Monoclinic Mo2Re2S5Te3 from first principles

The starting structure is that of MoS2 (P6_3/mmc), with 3/8 of the S replaced by Te and 1/2 of the Mo replaced by Re in one ordered arrangement.

How was it computed?
Our DFT code relaxed the cell in r2SCAN+D3(BJ), with our DFT code's soft PAW datasets, plane waves to 500 eV, Gaussian smearing of 0.1 eV. A copy was also relaxed with the hybrid HSE06+D3(BJ) (our DFT code) and rVV10 (our DFT code).

Computing times, on virtual CPUs of a shared AMD EPYC server
Method | k-points | One run
r2SCAN+D3(BJ) (our DFT code) | 6×10×3 | 2.6 min on 1 CPU
r2SCAN+D3(BJ) (VASP) | 6×10×3 | not given
rVV10 (our DFT code) | 6×10×3 | 2 min on 1 CPU
r2SCAN+rVV10+SOC (our DFT code) | 6×10×3 | 1.8 min on 4 CPUs
HSE06+D3(BJ) (our DFT code) | 6×10×3 | 93 s on 8 CPUs
One run is the wall time to compute the 12-atom cell from scratch, at fixed geometry with those k-points, plus any analysis of its bands, orbitals and charges, which differs between methods.

The formation energy's elemental references include the S8 molecule. HSE06+D3(BJ) (our DFT code): In tests on layered crystals, this functional made a layer's own lattice about 1% too small, and put the layers about 3% too close. HSE06+D3(BJ) tends to make a metal's bands too wide and its moments too large, so a GGA is often nearer to measurement. The density of states is a broadened average over interpolated bands, and can be 20% or more from the value at the Fermi level itself.

Where are the atoms?
The crystal is monoclinic (Pm). Its primitive cell in extended XYZ format, in Å:
12
Lattice="5.6959 0 -0.0981 0 3.2461 0 -0.2429 0 13.2453" pbc="T T T"
S 4.382 0 8.427
S 3.873 1.623 1.629
S 4.411 0 11.605
S 1.076 0 4.598
S 1.576 1.623 11.417
Mo 3.601 1.623 10.014
Mo 4.727 0 3.159
Te 3.942 1.623 5.212
Te 1.531 1.623 8.17
Te 1.017 0 1.349
Re 0.434 0 10.081
Re 2.148 1.623 3.222

What does the calculation predict?
Property | r2SCAN+D3(BJ) | HSE06+D3(BJ) | rVV10
Formation energy (eV/atom) | −0.501 | −0.524 | −0.412
Volume per atom (Å³) | 20.40 | 18.66 | 21.24
Density of states within 0.4 eV of E_F (states/eV per atom) | 0.40 | 0.30 | 0.45

It has no band gap in r2SCAN+D3(BJ), and the states at the Fermi level are mainly Re d and Mo d. It has none in HSE06+D3(BJ) either.